Relaxed structures: Ni3Au3InSn

In Ni3Au3InSn, every Ni atom was replaced by Co or Cu. Each began in the structure of Ni3Au3InSn, and the atoms and the lattice relaxed within its symmetry.

Ni3Au3InSn (Pmm2), spin-polarized, unstable to distortion according to a learned potential, relaxed in PBEsol (VASP):
{"group": "Pmm2", "cell": {"a": 2.917, "b": 7.567, "c": 6.031}, "sites": [["Au", "1b", 0, 0.5, 0.0774], ["Au", "2h", 0.5, 0.2988, 0.7665], ["In", "1c", 0.5, 0, 0.5177], ["Ni", "1d", 0.5, 0.5, 0.428], ["Ni", "2g", 0, 0.2494, 0.3683], ["Sn", "1a", 0, 0, 0.0407]]}

Ni3Au3InSn (Pmm2), spin-polarized, unstable to distortion according to a learned potential, relaxed in LDA (SIESTA):
{"group": "Pmm2", "cell": {"a": 2.876, "b": 7.458, "c": 6.015}, "sites": [["Au", "1b", 0, 0.5, 0.0796], ["Au", "2h", 0.5, 0.299, 0.7661], ["In", "1c", 0.5, 0, 0.5148], ["Ni", "1d", 0.5, 0.5, 0.4301], ["Ni", "2g", 0, 0.2505, 0.3686], ["Sn", "1a", 0, 0, 0.0395]]}

Co3Au3InSn (Pmm2), spin-polarized, unstable to distortion according to a learned potential, relaxed in LDA (SIESTA):
{"group": "Pmm2", "cell": {"a": 2.882, "b": 7.395, "c": 6.125}, "sites": [["Au", "1b", 0, 0.5, 0.0725], ["Au", "2h", 0.5, 0.299, 0.7646], ["Co", "1d", 0.5, 0.5, 0.4248], ["Co", "2g", 0, 0.2606, 0.3754], ["In", "1c", 0.5, 0, 0.5142], ["Sn", "1a", 0, 0, 0.0418]]}

Cu3Au3InSn (Pmm2), unstable to distortion according to a learned potential, relaxed in LDA (SIESTA):
{"group": "Pmm2", "cell": {"a": 2.929, "b": 7.818, "c": 5.839}, "sites": [["Au", "1b", 0, 0.5, 0.0726], ["Au", "2h", 0.5, 0.2872, 0.7761], ["Cu", "1d", 0.5, 0.5, 0.4437], ["Cu", "2g", 0, 0.2593, 0.3728], ["In", "1c", 0.5, 0, 0.5007], ["Sn", "1a", 0, 0, 0.0185]]}
